YSc2WHf3N8 (C2/m)

YSc2WHf3N8 was derived from Sc3CrHf3N8 (R-3m) by replacing Cr by W, then replacing 33.3% of the Sc by Y in an ordered pattern.

We optimised the atoms and lattice with plane-wave r2SCAN in VASP, keeping the symmetry. For comparison we relaxed it with the machine-learned potential MACE-MPA-0.

Computing times, on virtual CPUs of a shared Intel Xeon server
Method | k-points | One run
r2SCAN (VASP) | 6×6×6 | 2.8 min on 12 CPUs
OFR2 (VASP) | 6×6×6 | 3 min on 8 CPUs
MACE-MPA-0 | n/a | under 1 s on 1 CPU
One run is the wall time to compute the 15-atom cell from scratch, at fixed geometry with those k-points, plus any analysis of its bands, orbitals and charges, which differs between methods.

The density of states is a broadened average over interpolated bands, and can be 20% or more from the value at the Fermi level itself. The k-mesh alone can make changes of about 3% in the density of states, so its trend here is hardly resolved.

Monoclinic, C2/m (No. 12), with a = 11.050 Å, b = 6.319 Å, c = 6.452 Å, β = 124.9°
N 4i (0.7428, 0, 0.238), 8j (0.4961, 0.260, 0.220), 4i (0.2337, 0, 0.227)
Y 2c (0, 0, 1/2)
Sc 4f (1/4, 1/4, 1/2)
W 2a (0, 0, 0)
Hf 2b (0, 1/2, 0), 4e (1/4, 1/4, 0)

At 0 K, MACE-MPA-0 finds no imaginary vibration at the zone centre. Its r2SCAN energy of mixing from Sc3WHf3N8 and Y3WHf3N8 in the R-3m structure is +17 meV/atom.

Property | r2SCAN | MACE-MPA-0
Formation energy (eV/atom) | −1.781 | −1.593
Volume per atom (Å³) | 12.31 | 12.36
Bulk modulus (GPa) | n/a | 205
Density of states within 0.4 eV of E_F (states/eV per atom) | 0.29 | n/a

It has no band gap in r2SCAN.